Crystal record: Ta2Ni3 (P4/nmm)

The starting structure is a calculated one, made by putting other elements into a structure from the Materials Project or the Crystallography Open Database and relaxing it with the learned potential PET-OMat.

Method
We optimised the atoms and lattice with plane-wave r2SCAN in our DFT code, keeping the symmetry. We then ran the hybrid HSE06 (our DFT code) on the result. For comparison we relaxed it with PBEsol (our DFT code).

Computing times, on virtual CPUs of a shared AMD EPYC server
Method | k-points | One run
r2SCAN (our DFT code) | 10×10×2 | 57 s on 1 CPU
r2SCAN (VASP) | 10×10×2 | not given
PBEsol (our DFT code) | 10×10×2 | 32 s on 1 CPU
r2SCAN+rVV10 (our DFT code) | 10×10×2 | 38 s on 1 CPU
OFR2 (VASP) | 10×10×2 | not given
HSE06 (our DFT code) | 10×10×2 | 76 s on 6 CPUs
One run is the wall time to compute the 10-atom cell from scratch, at fixed geometry with those k-points, plus any analysis of its bands, orbitals and charges, which differs between methods.

The properties listed below are for a state with no moment on Ni. HSE06 tends to make a metal's bands too wide and its moments too large, so a GGA is often nearer to measurement. The density of states is a broadened average over interpolated bands, and can be 20% or more from the value at the Fermi level itself.

Properties
Formation energy (eV/atom): r2SCAN gives −0.284, PBEsol gives −0.310
Volume per atom (Å³): r2SCAN gives 13.45, PBEsol gives 13.29
Bulk modulus (GPa): PBEsol gives 234
Density of states at E_F (states/eV per atom): r2SCAN gives 0.44, HSE06 gives 0.33, PBEsol gives 0.49
Shear modulus (GPa): PBEsol gives 87
Debye temperature from elasticity (K): PBEsol gives 359

It has no band gap in r2SCAN, and the states at the Fermi level are mainly Ta d and Ni d. It has none in HSE06 either.

Stability
At 0 K, PBEsol finds no imaginary vibration at the zone centre, though the machine-learned potential MACE-MPA-0 finds it unstable, with imaginary vibration in a supercell of 40 atoms (down to 28i cm⁻¹).

Structure
The crystal is tetragonal (P4/nmm). Its primitive cell in fractional coordinates:
a, b, c = 3.143, 3.143, 13.614 Å; α, β, γ = 90°, 90°, 90°
Ni 0.5 0 0.2607
Ni 0 0.5 0.7393
Ni 0.5 0 0.452
Ni 0 0.5 0.548
Ni 0.5 0 0.8366
Ni 0 0.5 0.1634
Ta 0.5 0 0.0678
Ta 0 0.5 0.9322
Ta 0.5 0 0.644
Ta 0 0.5 0.356